Relaxed structures: FeZn13

Biaxial strain was applied to FeZn13 in the (001) plane. Positive strain is tensile. The atoms and the rest of the lattice relaxed, so that the only stress is the imposed one.

FeZn13 (C2/m), spin-polarized, relaxed in PBE (VASP):
{"group": "C2/m", "cell": {"a": 10.727, "b": 7.617, "c": 5.108, "beta": 101.11}, "sites": [["Fe", "2c", 0, 0, 0.5], ["Zn", "2a", 0, 0, 0], ["Zn", "4i", 0.1148, 0.5, 0.9394], ["Zn", "4i", 0.2244, 0, 0.3781], ["Zn", "8j", 0.076, 0.2904, 0.3144], ["Zn", "8j", 0.1752, 0.181, 0.7999]]}

FeZn13 (C2/m), -2% biaxial strain in the (001) plane, spin-polarized, relaxed in PBE (VASP):
{"group": "C2/m", "cell": {"a": 10.513, "b": 7.465, "c": 5.197, "beta": 100.83}, "sites": [["Fe", "2c", 0, 0, 0.5], ["Zn", "2a", 0, 0, 0], ["Zn", "4i", 0.1153, 0.5, 0.9422], ["Zn", "4i", 0.2241, 0, 0.3756], ["Zn", "8j", 0.0757, 0.2946, 0.318], ["Zn", "8j", 0.1764, 0.1817, 0.7973]]}

FeZn13 (C2/m), -1% biaxial strain in the (001) plane, spin-polarized, relaxed in PBE (VASP):
{"group": "C2/m", "cell": {"a": 10.62, "b": 7.541, "c": 5.15, "beta": 100.95}, "sites": [["Fe", "2c", 0, 0, 0.5], ["Zn", "2a", 0, 0, 0], ["Zn", "4i", 0.1149, 0.5, 0.9405], ["Zn", "4i", 0.2241, 0, 0.3766], ["Zn", "8j", 0.0759, 0.2925, 0.3162], ["Zn", "8j", 0.1759, 0.1813, 0.7986]]}

FeZn13 (C2/m), +1% biaxial strain in the (001) plane, spin-polarized, relaxed in PBE (VASP):
{"group": "C2/m", "cell": {"a": 10.835, "b": 7.693, "c": 5.069, "beta": 101.29}, "sites": [["Fe", "2c", 0, 0, 0.5], ["Zn", "2a", 0, 0, 0], ["Zn", "4i", 0.1148, 0.5, 0.9388], ["Zn", "4i", 0.2248, 0, 0.3797], ["Zn", "8j", 0.0761, 0.2885, 0.3129], ["Zn", "8j", 0.1745, 0.1805, 0.8015]]}

FeZn13 (C2/m), +2% biaxial strain in the (001) plane, spin-polarized, relaxed in PBE (VASP):
{"group": "C2/m", "cell": {"a": 10.942, "b": 7.769, "c": 5.023, "beta": 101.4}, "sites": [["Fe", "2c", 0, 0, 0.5], ["Zn", "2a", 0, 0, 0], ["Zn", "4i", 0.1149, 0.5, 0.9383], ["Zn", "4i", 0.2246, 0, 0.3802], ["Zn", "8j", 0.0761, 0.2866, 0.3115], ["Zn", "8j", 0.1738, 0.1799, 0.8034]]}

FeZn13 (C2/m), +2% biaxial strain in the (001) plane, other dimensions held, spin-polarized, relaxed in PBE (VASP):
{"group": "C2/m", "cell": {"a": 10.942, "b": 7.769, "c": 5.112, "beta": 101.33}, "sites": [["Fe", "2c", 0, 0, 0.5], ["Zn", "2a", 0, 0, 0], ["Zn", "4i", 0.1154, 0.5, 0.9419], ["Zn", "4i", 0.2255, 0, 0.3811], ["Zn", "8j", 0.0757, 0.2863, 0.3114], ["Zn", "8j", 0.1742, 0.181, 0.8008]]}
